Trigonal MoRu2Ni2Al4 from first principles

MoRu2Ni2Al4 was modelled from MoRu2Pt2Al4 (P3m1; itself made from PtAl2 by substitution) by replacing Pt by Ni.

How was it computed?
We optimised the atoms and lattice with plane-wave r2SCAN in VASP, keeping the symmetry. For comparison we relaxed it with PBEsol (VASP) and the machine-learned potential PET-OMat-S.

Computing times, on virtual CPUs of a shared Intel Xeon server
Method | k-points | One run
r2SCAN (VASP) | 10×10×3 | 3.7 min on 2 CPUs
PBEsol (VASP) | 10×10×3 | 2 min on 1 CPU
rSCAN (VASP) | 10×10×3 | 12 min on 1 CPU
PET-OMat-S | n/a | under 1 s on 1 CPU
One run is the wall time to compute the 9-atom cell from scratch, at fixed geometry with those k-points, plus any analysis of its bands, orbitals and charges, which differs between methods.

A machine-learned potential finds that this structure, once disturbed, distorts and gains at least 170 meV per atom. The properties listed below are for a state with no moment on Ni. The density of states is a broadened average over interpolated bands, and can be 20% or more from the value at the Fermi level itself.

What does the calculation predict?
Formation energy (eV/atom): r2SCAN gives −0.072, PBEsol gives −0.030, PET-OMat-S gives −0.067
Volume per atom (Å³): r2SCAN gives 15.51, PBEsol gives 15.35, PET-OMat-S gives 15.80
Bulk modulus (GPa): PET-OMat-S gives 134
Density of states at E_F (states/eV per atom): r2SCAN gives 0.70, PBEsol gives 0.72

It has no band gap in r2SCAN, and the states at the Fermi level are mainly Ru d and Ni d.

What is known of its stability?
At 0 K, PET-OMat-S finds it unstable, with imaginary vibration in a supercell of 36 atoms (down to 68i cm⁻¹).

Where are the atoms?
The crystal is trigonal (P3m1). Its primitive cell in POSCAR format:
MoRu2Ni2Al4
1.0
3.9512 0 0
-1.9756 3.4219 0
0 0 10.3224
Al Mo Ru Ni
4 1 2 2
Direct
0.6667 0.3333 0.9278
0.3333 0.6667 0.5468
0 0 0.2492
0.3333 0.6667 0.0926
0.6667 0.3333 0.6695
0 0 0.7612
0.6667 0.3333 0.4206
0 0 0.0068
0.3333 0.6667 0.3255